Ir2Co3Si10 (R-3m)

Ir2Co3Si10 was derived from Ru2Co3Si10 (R-3m; itself made from CoSi2 by substitution) by replacing Ru by Ir.

How was it computed?
The DFT code relaxed the cell in PBEsol, with the DFT code's soft PAW datasets, plane waves to 420 eV, Gaussian smearing of 0.1 eV. A copy was also relaxed with the machine-learned potential PET-OMat-S and r2SCAN.

Computing times, on virtual CPUs of a shared Intel Xeon (Granite Rapids) server
Method | k-points | One run
PBEsol | 10×10×10 | 3 min on 2 CPUs
r2SCAN | 10×10×10 | 3.4 min on 2 CPUs
PET-OMat-S | n/a | under 1 s on 1 CPU
One run is the wall time to compute the 15-atom cell from scratch, at fixed geometry with those k-points, plus any analysis of its bands, orbitals and charges, which differs between methods.

The density of states is a broadened average over interpolated bands, and can be 20% or more from the value at the Fermi level itself. The properties listed below are for a state with no moment on Co.

Where are the atoms?
{"space_group": "R-3m (No. 166, hexagonal axes)", "abc_angstrom": [3.808, 3.808, 48.573], "angles": [90, 90, 120], "sites": [["Si", "6c", 0, 0, 0.0472], ["Si", "6c", 0, 0, 0.3486], ["Si", "6c", 0, 0, 0.4421], ["Si", "6c", 0, 0, 0.255], ["Si", "6c", 0, 0, 0.1519], ["Co", "3a", 0, 0, 0], ["Co", "6c", 0, 0, 0.3959], ["Ir", "6c", 0, 0, 0.2029]]}

What does the calculation predict?
Formation energy (eV/atom): PBEsol gives −0.556, PET-OMat-S gives −0.451, r2SCAN gives −0.443
Volume per atom (Å³): PBEsol gives 13.55, PET-OMat-S gives 13.99, r2SCAN gives 13.57
Bulk modulus (GPa): PET-OMat-S gives 150
Density of states within 0.4 eV of E_F (states/eV per atom): PBEsol gives 0.33, r2SCAN gives 0.30

It has no band gap in PBEsol, and the states at the Fermi level are mainly Si p and Co d.

What is known of its stability?
At 0 K, PET-OMat-S finds no imaginary vibration at the zone centre.